Hexagonal Gd3CrSb5 from first principles

The starting structure is that of La3MnBi5 (P63/mcm), with La replaced by Gd, Bi replaced by Sb, and Mn replaced by Cr.

Method
VASP relaxed the atoms and the lattice in PBE+U, with PBE PAW potentials (Cr_pv, Sb, Gd), a 520 eV cutoff, Gaussian smearing of 0.1 eV, U = 6 eV on Gd f and 3×3×4 k-points along the computed cell's own vectors. The spins are collinear and spin–orbit coupling is left out, so no moment has an orbital part. An atom's moment is the part within a sphere round it, so the atoms' moments needn't add up to the cell's. In a test, such moments on V to Ni lay typically 0.2 to 0.4 μB from measured ordered moments. In a test, a search of spin orders like the one below ended with antiparallel spins for three in four known antiferromagnets, and with parallel ones for seven in eight ferromagnets.

Computing times, on virtual CPUs of a shared server
Method | k-points | Work | Runs | Total CPU time
PBE+U (VASP) | 3×3×4 | 1 cell of 18 atoms, relaxed | 5 | 16 h
A total includes any relaxation, mostly from another method's geometry, and further runs for band edges, spin states, other properties or references, whose cells and meshes can differ.

The PBE+U formation energy is against the pure elements, each relaxed by the same method, and has no fitted corrections. In a test on known compounds, such values lay typically 0.05 eV per atom from measured enthalpies, and over 0.18 in one case of ten. It doesn't show whether the crystal is stable against other compounds.

Results
Property | Method and value
Net spin moment of the 18-atom cell | PBE+U gives 37.15 μB
Formation energy | PBE+U gives −0.657 eV/atom
Volume | PBE+U gives 25.90 Å³ per atom

In PBE+U the state given has antiparallel spins that don't cancel, and no gap or one of under 0.1 eV. Its spins started with sizes of 3 μB on Cr and 7 μB on Gd. The crystal was first relaxed from a start with the spin of Gd opposed to those of the 3d metals, and two other patterns of signs were then tried at that geometry. The first state is the one given. The nearest other had parallel spins, with a net moment of 47.40 μB for this cell, and lay 9 meV per atom of Cr or Gd above it. So small a difference leaves the true order open. The relaxation kept the symmetry of the atoms and their starting spins. Any distortions of under 0.02 Å were then averaged out.

Structure
The crystal is hexagonal (P63/mcm). Its 18-atom cell in POSCAR format:
Gd3CrSb5
1.0
9.2414 0 0
-4.6207 8.0033 0
0 0 6.3023
Cr Sb Gd
2 10 6
Direct
0 0 0.5
0 0 0
0.3333 0.6667 0
0 0.251 0.25
0.3333 0.6667 0.5
0.251 0.251 0.75
0.6667 0.3333 0
0 0.749 0.75
0.749 0.749 0.25
0.749 0 0.75
0.6667 0.3333 0.5
0.251 0 0.25
0.3834 0 0.75
0.6166 0.6166 0.75
0.3834 0.3834 0.25
0 0.3834 0.75
0.6166 0 0.25
0 0.6166 0.25

Spin moments in μB, in the same order of atoms:
PBE+U: −3.03 −3.03 −0.01 0.04 −0.01 0.04 −0.01 0.04 0.04 0.04 −0.01 0.04 6.91 6.91 6.91 6.91 6.91 6.91